Relaxed structures: Hf2CO

One point defect at a time was put into Hf2CO: O vacancy; Hf vacancy; O interstitial. The perfect cell has 28 atoms. Its lattice was held, and the atoms relaxed.

A neutral O vacancy in Hf2CO (R-3m), 28-atom cell, relaxed in r2SCAN:
{"group": "R-3", "cell": {"a": 8.586, "c": 16.06}, "sites": [["C", "3b", 0, 0, 0.5], ["C", "18f", 0.0475, 0.8084, 0.1675], ["Hf", "6c", 0, 0, 0.2409], ["Hf", "18f", 0.047, 0.8069, 0.4238], ["Hf", "18f", 0.049, 0.8101, 0.9123], ["O", "18f", 0.0403, 0.8139, 0.6666]]}

A neutral Hf vacancy in Hf2CO (R-3m), 28-atom cell, relaxed in r2SCAN:
{"group": "R3", "cell": {"a": 8.586, "c": 16.06}, "sites": [["C", "3a", 0, 0, 0.2858], ["C", "9b", 0.0483, 0.8018, 0.9499], ["C", "9b", 0.1437, 0.4296, 0.2861], ["Hf", "3a", 0, 0, 0.5433], ["Hf", "9b", 0.0505, 0.8034, 0.6954], ["Hf", "9b", 0.0543, 0.8217, 0.205], ["Hf", "9b", 0.1422, 0.4249, 0.0275], ["Hf", "9b", 0.1482, 0.4381, 0.5464], ["O", "3a", 0, 0, 0.7875], ["O", "9b", 0.0431, 0.8043, 0.4528], ["O", "9b", 0.1242, 0.4053, 0.7885]]}

A neutral O interstitial in Hf2CO (R-3m), 28-atom cell, relaxed in r2SCAN:
{"group": "R3", "cell": {"a": 8.586, "c": 16.06}, "sites": [["C", "3a", 0, 0, 0.4138], ["C", "9b", 0.0491, 0.8113, 0.0965], ["C", "9b", 0.1432, 0.426, 0.4279], ["Hf", "3a", 0, 0, 0.1717], ["Hf", "3a", 0, 0, 0.6892], ["Hf", "9b", 0.0455, 0.8048, 0.3519], ["Hf", "9b", 0.0516, 0.8122, 0.8365], ["Hf", "9b", 0.1443, 0.4292, 0.6859], ["Hf", "9b", 0.1455, 0.4329, 0.1701], ["O", "3a", 0, 0, 0.5638], ["O", "3a", 0, 0, 0.9306], ["O", "9b", 0.0384, 0.6072, 0.2661], ["O", "9b", 0.1321, 0.4249, 0.9262]]}

A neutral O interstitial in Hf2CO (R-3m), 28-atom cell, relaxed in PBEsol:
{"group": "R3", "cell": {"a": 8.542, "c": 15.917}, "sites": [["C", "3a", 0, 0, 0.7003], ["C", "9b", 0.0486, 0.8108, 0.382], ["C", "9b", 0.1435, 0.4262, 0.7137], ["Hf", "3a", 0, 0, 0.4583], ["Hf", "3a", 0, 0, 0.9742], ["Hf", "9b", 0.046, 0.8055, 0.6369], ["Hf", "9b", 0.0518, 0.8124, 0.1229], ["Hf", "9b", 0.1436, 0.4292, 0.9709], ["Hf", "9b", 0.1445, 0.4312, 0.4567], ["O", "3a", 0, 0, 0.2162], ["O", "3a", 0, 0, 0.8481], ["O", "9b", 0.042, 0.6076, 0.5516], ["O", "9b", 0.134, 0.4249, 0.2121]]}
